Relaxed structures: GeS2

In GeS2, a fraction x of the Ge atoms was replaced by Si. Every composition used one cell of 12 atoms with 4 of these sites, and the atoms and the lattice relaxed.

GeS2 (P42/nmc), relaxed in LDA (VASP):
{"group": "P4_2/nmc", "origin": 2, "cell": {"a": 3.465, "c": 10.466}, "sites": [["Ge", "2a", 0.25, 0.75, 0.25], ["S", "4d", 0.25, 0.25, 0.3859]]}

SiGe3S8 (I-42m), relaxed in rVV10 (our DFT code):
{"group": "I-42m", "cell": {"a": 4.953, "c": 21.895}, "sites": [["Ge", "2b", 0, 0, 0.5], ["Ge", "4d", 0, 0.5, 0.25], ["S", "8i", 0.2392, 0.2392, 0.0634], ["S", "8i", 0.2497, 0.2497, 0.316], ["Si", "2a", 0, 0, 0]]}

SiGe3S8 (I-42m), relaxed in HSE06+D3(BJ) (our DFT code):
{"group": "I-42m", "cell": {"a": 4.837, "c": 21.632}, "sites": [["Ge", "2b", 0, 0, 0.5], ["Ge", "4d", 0, 0.5, 0.25], ["S", "8i", 0.2409, 0.2409, 0.0629], ["S", "8i", 0.2497, 0.2497, 0.3152], ["Si", "2a", 0, 0, 0]]}

SiGe3S8 (I-42m), relaxed in LDA (CP2K):
{"group": "I-42m", "cell": {"a": 4.811, "c": 21.107}, "sites": [["Ge", "2b", 0, 0, 0.5], ["Ge", "4d", 0, 0.5, 0.25], ["S", "8i", 0.2412, 0.2412, 0.065], ["S", "8i", 0.2498, 0.2498, 0.317], ["Si", "2a", 0, 0, 0]]}

SiGeS4 (I41/a), relaxed in rVV10 (our DFT code):
{"group": "I4_1/a", "origin": 2, "cell": {"a": 4.903, "c": 21.98}, "sites": [["Ge", "4b", 0, 0.25, 0.625], ["S", "16f", 0.239, 0.0103, 0.1886], ["Si", "4a", 0, 0.25, 0.125]]}

SiGeS4 (I41/a), relaxed in LDA (VASP):
{"group": "I4_1/a", "origin": 2, "cell": {"a": 4.802, "c": 21.248}, "sites": [["Ge", "4b", 0, 0.25, 0.625], ["S", "16f", 0.2396, 0.0099, 0.1903], ["Si", "4a", 0, 0.25, 0.125]]}

SiGeS4 (I41/a), relaxed in HSE06+D3(BJ) (our DFT code):
{"group": "I4_1/a", "origin": 2, "cell": {"a": 4.794, "c": 21.657}, "sites": [["Ge", "4b", 0, 0.25, 0.625], ["S", "16f", 0.2406, 0.0089, 0.1882], ["Si", "4a", 0, 0.25, 0.125]]}

Si3GeS8 (I-42m), relaxed in rVV10 (our DFT code):
{"group": "I-42m", "cell": {"a": 4.853, "c": 22.038}, "sites": [["Ge", "2b", 0, 0, 0.5], ["S", "8i", 0.2394, 0.2394, 0.0638], ["S", "8i", 0.2497, 0.2497, 0.3113], ["Si", "2a", 0, 0, 0], ["Si", "4d", 0, 0.5, 0.25]]}

Si3GeS8 (I-42m), relaxed in HSE06+D3(BJ) (our DFT code):
{"group": "I-42m", "cell": {"a": 4.752, "c": 21.66}, "sites": [["Ge", "2b", 0, 0, 0.5], ["S", "8i", 0.2408, 0.2408, 0.0636], ["S", "8i", 0.2497, 0.2497, 0.3114], ["Si", "2a", 0, 0, 0], ["Si", "4d", 0, 0.5, 0.25]]}

Si3GeS8 (I-42m), relaxed in LDA (CP2K):
{"group": "I-42m", "cell": {"a": 4.732, "c": 21.341}, "sites": [["Ge", "2b", 0, 0, 0.5], ["S", "8i", 0.2413, 0.2413, 0.0648], ["S", "8i", 0.2498, 0.2498, 0.3128], ["Si", "2a", 0, 0, 0], ["Si", "4d", 0, 0.5, 0.25]]}

SiS2 (P42/nmc), relaxed in HSE06+D3(BJ) (our DFT code):
{"group": "P4_2/nmc", "origin": 2, "cell": {"a": 3.332, "c": 10.822}, "sites": [["S", "4d", 0.25, 0.25, 0.3736], ["Si", "2a", 0.25, 0.75, 0.25]]}
